Relaxed structures: BaCaW2O8

Hydrostatic pressure was applied to BaCaW2O8. The atoms and the lattice relaxed at each pressure.

BaCaW2O8 (I-4), relaxed in PBE (VASP):
{"group": "I-4", "cell": {"a": 5.522, "c": 12.179}, "sites": [["Ba", "2d", 0, 0.5, 0.75], ["Ca", "2b", 0, 0, 0.5], ["O", "8g", 0.1209, 0.7409, 0.3345], ["O", "8g", 0.1512, 0.232, 0.9212], ["W", "2a", 0, 0, 0], ["W", "2c", 0, 0.5, 0.25]]}

BaCaW2O8 (I-4), at 5 GPa, relaxed in r2SCAN (our DFT code):
{"group": "I-4", "cell": {"a": 5.379, "c": 11.663}, "sites": [["Ba", "2d", 0, 0.5, 0.75], ["Ca", "2b", 0, 0, 0.5], ["O", "8g", 0.13, 0.739, 0.3376], ["O", "8g", 0.1636, 0.2278, 0.9192], ["W", "2a", 0, 0, 0], ["W", "2c", 0, 0.5, 0.25]]}

BaCaW2O8 (I-4), at 5 GPa, relaxed in PBEsol (our DFT code):
{"group": "I-4", "cell": {"a": 5.351, "c": 11.535}, "sites": [["Ba", "2d", 0, 0.5, 0.75], ["Ca", "2b", 0, 0, 0.5], ["O", "8g", 0.1337, 0.7394, 0.3387], ["O", "8g", 0.1668, 0.2277, 0.9179], ["W", "2a", 0, 0, 0], ["W", "2c", 0, 0.5, 0.25]]}

BaCaW2O8 (I-4), at 10 GPa, relaxed in r2SCAN (our DFT code):
{"group": "I-4", "cell": {"a": 5.313, "c": 11.385}, "sites": [["Ba", "2d", 0, 0.5, 0.75], ["Ca", "2b", 0, 0, 0.5], ["O", "8g", 0.1367, 0.7382, 0.3398], ["O", "8g", 0.1714, 0.2259, 0.9175], ["W", "2a", 0, 0, 0], ["W", "2c", 0, 0.5, 0.25]]}

BaCaW2O8 (I-4), at 10 GPa, relaxed in PBEsol (our DFT code):
{"group": "I-4", "cell": {"a": 5.287, "c": 11.244}, "sites": [["Ba", "2d", 0, 0.5, 0.75], ["Ca", "2b", 0, 0, 0.5], ["O", "8g", 0.141, 0.7383, 0.3411], ["O", "8g", 0.1751, 0.2252, 0.916], ["W", "2a", 0, 0, 0], ["W", "2c", 0, 0.5, 0.25]]}

BaCaW2O8 (I-4), at 15 GPa, relaxed in r2SCAN (our DFT code):
{"group": "I-4", "cell": {"a": 5.261, "c": 11.144}, "sites": [["Ba", "2d", 0, 0.5, 0.75], ["Ca", "2b", 0, 0, 0.5], ["O", "8g", 0.1427, 0.7372, 0.3417], ["O", "8g", 0.1781, 0.2237, 0.9159], ["W", "2a", 0, 0, 0], ["W", "2c", 0, 0.5, 0.25]]}

BaCaW2O8 (I-4), at 15 GPa, relaxed in PBEsol (our DFT code):
{"group": "I-4", "cell": {"a": 5.236, "c": 10.994}, "sites": [["Ba", "2d", 0, 0.5, 0.75], ["Ca", "2b", 0, 0, 0.5], ["O", "8g", 0.1474, 0.737, 0.3432], ["O", "8g", 0.1823, 0.2227, 0.9142], ["W", "2a", 0, 0, 0], ["W", "2c", 0, 0.5, 0.25]]}

BaCaW2O8 (I-4), at 15 GPa, relaxed in PBE (VASP):
{"group": "I-4", "cell": {"a": 5.29, "c": 11.238}, "sites": [["Ba", "2d", 0, 0.5, 0.75], ["Ca", "2b", 0, 0, 0.5], ["O", "8g", 0.1434, 0.739, 0.3419], ["O", "8g", 0.1776, 0.2262, 0.9155], ["W", "2a", 0, 0, 0], ["W", "2c", 0, 0.5, 0.25]]}
